Relaxed structures: Zr3Pd12In

In Zr3Pd12In, one Pd atom in 24 (site 3 of 5) was replaced by Cd or Au. All runs used one cell of 32 atoms, in which the atoms and the lattice relaxed.

Zr3Pd12In (P4/mmm), relaxed in r2SCAN:
{"group": "P4/mmm", "cell": {"a": 3.999, "c": 15.985}, "sites": [["In", "1b", 0, 0, 0.5], ["Pd", "1c", 0.5, 0.5, 0], ["Pd", "1d", 0.5, 0.5, 0.5], ["Pd", "2h", 0.5, 0.5, 0.2485], ["Pd", "4i", 0, 0.5, 0.1241], ["Pd", "4i", 0, 0.5, 0.3725], ["Zr", "1a", 0, 0, 0], ["Zr", "2g", 0, 0, 0.2533]]}

Zr3Pd12In (P4/mmm), relaxed in PBEsol:
{"group": "P4/mmm", "cell": {"a": 3.97, "c": 15.87}, "sites": [["In", "1b", 0, 0, 0.5], ["Pd", "1c", 0.5, 0.5, 0], ["Pd", "1d", 0.5, 0.5, 0.5], ["Pd", "2h", 0.5, 0.5, 0.2486], ["Pd", "4i", 0, 0.5, 0.1242], ["Pd", "4i", 0, 0.5, 0.3725], ["Zr", "1a", 0, 0, 0], ["Zr", "2g", 0, 0, 0.253]]}

Cd substituting for Pd (site 3 of 5) in Zr3Pd12In (P4/mmm), 1 in 24, relaxed in r2SCAN:
{"group": "I4mm", "cell": {"a": 5.711, "c": 31.663}, "sites": [["Cd", "2a", 0, 0, 0.1241], ["In", "4b", 0, 0.5, 0.251], ["Pd", "2a", 0, 0, 0.0006], ["Pd", "2a", 0, 0, 0.2494], ["Pd", "2a", 0, 0, 0.3757], ["Pd", "2a", 0, 0, 0.5006], ["Pd", "2a", 0, 0, 0.6242], ["Pd", "2a", 0, 0, 0.7494], ["Pd", "2a", 0, 0, 0.8759], ["Pd", "8c", 0.2483, 0.2483, 0.5626], ["Pd", "8c", 0.249, 0.249, 0.6859], ["Pd", "8c", 0.2498, 0.2498, 0.4381], ["Pd", "8c", 0.25, 0.25, 0.8139], ["Zr", "4b", 0, 0.5, 0.1264], ["Zr", "4b", 0, 0.5, 0.373], ["Zr", "4b", 0, 0.5, 0.4986]]}

Cd substituting for Pd (site 3 of 5) in Zr3Pd12In (P4/mmm), 1 in 24, relaxed in PBEsol:
{"group": "I4mm", "cell": {"a": 5.666, "c": 31.458}, "sites": [["Cd", "2a", 0, 0, 0.1242], ["In", "4b", 0, 0.5, 0.2509], ["Pd", "2a", 0, 0, 0.0006], ["Pd", "2a", 0, 0, 0.2495], ["Pd", "2a", 0, 0, 0.3756], ["Pd", "2a", 0, 0, 0.5006], ["Pd", "2a", 0, 0, 0.6243], ["Pd", "2a", 0, 0, 0.7494], ["Pd", "2a", 0, 0, 0.8759], ["Pd", "8c", 0.2483, 0.2483, 0.5625], ["Pd", "8c", 0.249, 0.249, 0.686], ["Pd", "8c", 0.2498, 0.2498, 0.4381], ["Pd", "8c", 0.2499, 0.2499, 0.8139], ["Zr", "4b", 0, 0.5, 0.1263], ["Zr", "4b", 0, 0.5, 0.3732], ["Zr", "4b", 0, 0.5, 0.4987]]}

Au substituting for Pd (site 3 of 5) in Zr3Pd12In (P4/mmm), 1 in 24, relaxed in r2SCAN:
{"group": "I4mm", "cell": {"a": 5.678, "c": 31.886}, "sites": [["Au", "2a", 0, 0, 0.1242], ["In", "4b", 0, 0.5, 0.2507], ["Pd", "2a", 0, 0, 0], ["Pd", "2a", 0, 0, 0.2499], ["Pd", "2a", 0, 0, 0.3758], ["Pd", "2a", 0, 0, 0.5004], ["Pd", "2a", 0, 0, 0.6241], ["Pd", "2a", 0, 0, 0.7497], ["Pd", "2a", 0, 0, 0.8759], ["Pd", "8c", 0.249, 0.249, 0.6862], ["Pd", "8c", 0.2491, 0.2491, 0.562], ["Pd", "8c", 0.2498, 0.2498, 0.438], ["Pd", "8c", 0.2499, 0.2499, 0.8139], ["Zr", "4b", 0, 0.5, 0.1265], ["Zr", "4b", 0, 0.5, 0.3733], ["Zr", "4b", 0, 0.5, 0.4992]]}

Au substituting for Pd (site 3 of 5) in Zr3Pd12In (P4/mmm), 1 in 24, relaxed in PBEsol:
{"group": "I4mm", "cell": {"a": 5.635, "c": 31.663}, "sites": [["Au", "2a", 0, 0, 0.1243], ["In", "4b", 0, 0.5, 0.2506], ["Pd", "2a", 0, 0, 0], ["Pd", "2a", 0, 0, 0.2499], ["Pd", "2a", 0, 0, 0.3757], ["Pd", "2a", 0, 0, 0.5003], ["Pd", "2a", 0, 0, 0.6242], ["Pd", "2a", 0, 0, 0.7497], ["Pd", "2a", 0, 0, 0.8758], ["Pd", "8c", 0.249, 0.249, 0.6862], ["Pd", "8c", 0.2491, 0.2491, 0.5621], ["Pd", "8c", 0.2498, 0.2498, 0.438], ["Pd", "8c", 0.2499, 0.2499, 0.8139], ["Zr", "4b", 0, 0.5, 0.1264], ["Zr", "4b", 0, 0.5, 0.3735], ["Zr", "4b", 0, 0.5, 0.4992]]}
